Relaxed structures: GeSi2C2Sn

One point defect at a time was put into GeSi2C2Sn: Ge vacancy (site 1 of 2); Ge vacancy (site 2 of 2). The perfect cell has 48 atoms. Its lattice was held, and the atoms relaxed.

GeSi2C2Sn (P3m1), relaxed in r2SCAN+rVV10:
{"group": "P3m1", "cell": {"a": 3.491, "c": 17.586}, "sites": [["C", "1b", "1/3", "2/3", 0.0539], ["C", "1b", "1/3", "2/3", 0.3623], ["C", "1c", "2/3", "1/3", 0.2241], ["C", "1c", "2/3", "1/3", 0.5319], ["Ge", "1b", "1/3", "2/3", 0.6977], ["Ge", "1c", "2/3", "1/3", 0.8887], ["Si", "1b", "1/3", "2/3", 0.8308], ["Si", "1c", "2/3", "1/3", 0.0237], ["Si", "1c", "2/3", "1/3", 0.3303], ["Si", "1c", "2/3", "1/3", 0.6387], ["Sn", "1b", "1/3", "2/3", 0.1802], ["Sn", "1b", "1/3", "2/3", 0.4877]]}

A neutral Ge vacancy (site 1 of 2) in GeSi2C2Sn (P3m1), 48-atom cell, relaxed in r2SCAN:
{"group": "P3m1", "cell": {"a": 7.003, "c": 17.605}, "sites": [["C", "1a", 0, 0, 0.0557], ["C", "1a", 0, 0, 0.36], ["C", "1b", "1/3", "2/3", 0.2252], ["C", "1b", "1/3", "2/3", 0.5353], ["C", "3d", 0, 0.5, 0.3644], ["C", "3d", 0.0006, 0.5003, 0.0538], ["C", "3d", 0.3264, 0.1632, 0.5345], ["C", "3d", 0.3346, 0.1673, 0.2245], ["Ge", "1b", "1/3", "2/3", 0.8871], ["Ge", "3d", 0.3094, 0.1547, 0.8867], ["Ge", "3d", 0.508, 0.0159, 0.6958], ["Si", "1a", 0, 0, 0.8047], ["Si", "1b", "1/3", "2/3", 0.023], ["Si", "1b", "1/3", "2/3", 0.3323], ["Si", "1b", "1/3", "2/3", 0.6416], ["Si", "3d", 0.2576, 0.1288, 0.6406], ["Si", "3d", 0.331, 0.1655, 0.0229], ["Si", "3d", 0.3347, 0.1674, 0.3312], ["Si", "3d", 0.5035, 0.007, 0.8301], ["Sn", "1a", 0, 0, 0.182], ["Sn", "1a", 0, 0, 0.4836], ["Sn", "3d", 0.0003, 0.5002, 0.1808], ["Sn", "3d", 0.5009, 0.0019, 0.4921]]}

A neutral Ge vacancy (site 1 of 2) in GeSi2C2Sn (P3m1), 48-atom cell, relaxed in PBE:
{"group": "P3m1", "cell": {"a": 7.044, "c": 17.753}, "sites": [["C", "1b", "1/3", "2/3", 0.0562], ["C", "1b", "1/3", "2/3", 0.3597], ["C", "1c", "2/3", "1/3", 0.2255], ["C", "1c", "2/3", "1/3", 0.5356], ["C", "3d", 0.166, 0.3319, 0.2249], ["C", "3d", 0.1703, 0.3406, 0.5346], ["C", "3d", 0.3334, 0.1667, 0.3644], ["C", "3d", 0.3339, 0.167, 0.0539], ["Ge", "1c", "2/3", "1/3", 0.8871], ["Ge", "3d", 0.1809, 0.3619, 0.8868], ["Ge", "3d", 0.3138, 0.1569, 0.6957], ["Si", "1b", "1/3", "2/3", 0.8006], ["Si", "1c", "2/3", "1/3", 0.0233], ["Si", "1c", "2/3", "1/3", 0.3324], ["Si", "1c", "2/3", "1/3", 0.6417], ["Si", "3d", 0.1659, 0.3318, 0.3314], ["Si", "3d", 0.1681, 0.3363, 0.0234], ["Si", "3d", 0.2069, 0.4137, 0.6401], ["Si", "3d", 0.3247, 0.1623, 0.8302], ["Sn", "1b", "1/3", "2/3", 0.1823], ["Sn", "1b", "1/3", "2/3", 0.4832], ["Sn", "3d", 0.3316, 0.1658, 0.4921], ["Sn", "3d", 0.3336, 0.1668, 0.1808]]}

A neutral Ge vacancy (site 1 of 2) in GeSi2C2Sn (P3m1), 48-atom cell, relaxed in r2SCAN+rVV10:
{"group": "P3m1", "cell": {"a": 6.982, "c": 17.586}, "sites": [["C", "1b", "1/3", "2/3", 0.0557], ["C", "1b", "1/3", "2/3", 0.3599], ["C", "1c", "2/3", "1/3", 0.2252], ["C", "1c", "2/3", "1/3", 0.5354], ["C", "3d", 0.166, 0.332, 0.2246], ["C", "3d", 0.1702, 0.3404, 0.5347], ["C", "3d", 0.3333, 0.1667, 0.3645], ["C", "3d", 0.3339, 0.1669, 0.0537], ["Ge", "1c", "2/3", "1/3", 0.8871], ["Ge", "3d", 0.1793, 0.3586, 0.8867], ["Ge", "3d", 0.3167, 0.1583, 0.6959], ["Si", "1b", "1/3", "2/3", 0.8034], ["Si", "1c", "2/3", "1/3", 0.0229], ["Si", "1c", "2/3", "1/3", 0.3324], ["Si", "1c", "2/3", "1/3", 0.6418], ["Si", "3d", 0.1659, 0.3319, 0.3313], ["Si", "3d", 0.1679, 0.3359, 0.0229], ["Si", "3d", 0.2051, 0.4102, 0.6408], ["Si", "3d", 0.3259, 0.163, 0.83], ["Sn", "1b", "1/3", "2/3", 0.1819], ["Sn", "1b", "1/3", "2/3", 0.4835], ["Sn", "3d", 0.3314, 0.1657, 0.4922], ["Sn", "3d", 0.3336, 0.1668, 0.1806]]}

A neutral Ge vacancy (site 2 of 2) in GeSi2C2Sn (P3m1), 48-atom cell, relaxed in r2SCAN:
47
Lattice="-3.5015 -6.0648 0 -3.5015 6.0648 0 0 0 -17.6051" pbc="T T T"
Ge -3.176 -1.867 -15.554
Si -1.755 0.613 -15.557
Ge -5.257 0.974 -15.558
Ge -3.836 4.197 -15.554
Si -3.598 -4.065 -14.685
Si -5.257 -1.125 -14.661
Si -3.415 2 -14.685
Ge -1.755 -1.044 -12.603
Ge -3.55 -4.064 -12.298
Ge -5.257 -1.094 -12.286
Ge -3.462 2.001 -12.298
Si -3.398 -2.002 -11.213
Si -1.755 0.85 -11.205
Si -5.257 0.976 -11.248
Si -3.615 4.063 -11.213
C -5.257 0.973 -9.371
C -3.498 -2.058 -9.341
C -1.755 0.963 -9.334
C -3.514 4.007 -9.341
Sn -3.506 -4.082 -8.569
Sn -5.257 -1.051 -8.572
Sn -3.506 1.983 -8.569
Sn -1.755 -1.051 -8.534
C -3.504 -4.084 -6.354
C -5.257 -1.048 -6.356
C -3.509 1.981 -6.354
C -1.755 -1.052 -6.334
Si -3.508 -2.064 -5.775
Si -5.257 0.972 -5.777
Si -1.755 0.974 -5.775
Si -3.504 4.001 -5.775
C -3.51 -2.065 -3.909
C -5.257 0.972 -3.909
C -1.755 0.976 -3.91
C -3.502 4 -3.909
Sn -3.506 -4.085 -3.119
Sn -5.257 -1.05 -3.123
Sn -1.755 -1.05 -3.142
Sn -3.506 1.98 -3.119
C -3.502 -4.088 -0.894
C -1.755 -1.052 -0.946
C -5.257 -1.048 -0.901
C -3.51 1.977 -0.894
Si -5.257 0.968 -0.351
Si -3.494 -2.055 -0.344
Si -1.755 0.954 -0.32
Si -3.518 4.009 -0.344

A neutral Ge vacancy (site 2 of 2) in GeSi2C2Sn (P3m1), 48-atom cell, relaxed in PBE:
47
Lattice="-3.5218 -6.1 0 -3.5218 6.1 0 0 0 -17.7528" pbc="T T T"
Ge -3.17 -1.86 -15.684
Si -1.766 0.599 -15.693
Ge -5.287 0.98 -15.681
Ge -3.883 4.24 -15.684
Si -3.641 -4.08 -14.817
Si -5.287 -1.154 -14.783
Si -3.412 2.02 -14.817
Ge -1.766 -1.05 -12.767
Ge -3.582 -4.084 -12.404
Ge -5.287 -1.114 -12.386
Ge -3.471 2.016 -12.404
Si -3.395 -2.004 -11.298
Si -1.766 0.829 -11.289
Si -5.287 0.982 -11.338
Si -3.658 4.096 -11.298
C -5.287 0.978 -9.451
C -3.514 -2.069 -9.417
C -1.766 0.963 -9.41
C -3.539 4.031 -9.417
Sn -3.526 -4.107 -8.637
Sn -5.287 -1.057 -8.642
Sn -1.766 -1.059 -8.59
Sn -3.527 1.993 -8.637
C -3.524 -4.108 -6.404
C -5.287 -1.055 -6.405
C -1.766 -1.058 -6.377
C -3.529 1.992 -6.404
Si -3.529 -2.076 -5.822
Si -5.287 0.977 -5.825
Si -1.766 0.98 -5.823
Si -3.524 4.024 -5.822
C -3.531 -2.077 -3.944
C -5.287 0.978 -3.946
C -1.766 0.983 -3.946
C -3.522 4.023 -3.944
Sn -1.766 -1.055 -3.167
Sn -3.527 -4.109 -3.143
Sn -5.287 -1.055 -3.148
Sn -3.526 1.991 -3.143
C -1.766 -1.057 -0.954
C -3.523 -4.112 -0.899
C -5.287 -1.053 -0.908
C -3.53 1.988 -0.899
Si -3.515 -2.066 -0.35
Si -5.287 0.973 -0.356
Si -3.538 4.034 -0.35
Si -1.766 0.959 -0.325

A neutral Ge vacancy (site 2 of 2) in GeSi2C2Sn (P3m1), 48-atom cell, relaxed in r2SCAN+rVV10:
47
Lattice="-3.4911 -6.0468 0 -3.4911 6.0468 0 0 0 -17.5858" pbc="T T T"
Ge -3.159 -1.856 -15.536
Si -1.75 0.595 -15.538
Ge -5.241 0.973 -15.541
Ge -3.832 4.191 -15.536
Si -3.593 -4.05 -14.67
Si -3.399 1.997 -14.67
Si -5.241 -1.124 -14.644
Ge -1.75 -1.04 -12.608
Ge -3.541 -4.05 -12.288
Ge -5.241 -1.094 -12.275
Ge -3.451 1.997 -12.288
Si -3.382 -1.993 -11.203
Si -1.75 0.842 -11.194
Si -5.241 0.973 -11.236
Si -3.61 4.054 -11.203
C -5.241 0.97 -9.362
C -3.486 -2.05 -9.332
C -1.75 0.959 -9.326
C -3.505 3.996 -9.332
Sn -3.496 -4.07 -8.56
Sn -5.241 -1.048 -8.563
Sn -3.496 1.977 -8.56
Sn -1.75 -1.048 -8.52
C -3.493 -4.072 -6.347
C -5.241 -1.045 -6.349
C -1.75 -1.048 -6.324
C -3.498 1.975 -6.347
Si -3.498 -2.058 -5.769
Si -5.241 0.969 -5.771
Si -1.75 0.971 -5.769
Si -3.493 3.989 -5.769
C -3.5 -2.06 -3.904
C -5.241 0.969 -3.904
C -1.75 0.973 -3.905
C -3.491 3.987 -3.904
Sn -3.496 -4.073 -3.112
Sn -5.241 -1.047 -3.117
Sn -1.75 -1.047 -3.137
Sn -3.495 1.974 -3.112
C -3.493 -4.076 -0.889
C -5.241 -1.046 -0.897
C -1.75 -1.05 -0.944
C -3.499 1.971 -0.889
Si -3.484 -2.05 -0.341
Si -5.241 0.965 -0.349
Si -1.75 0.95 -0.317
Si -3.507 3.997 -0.341
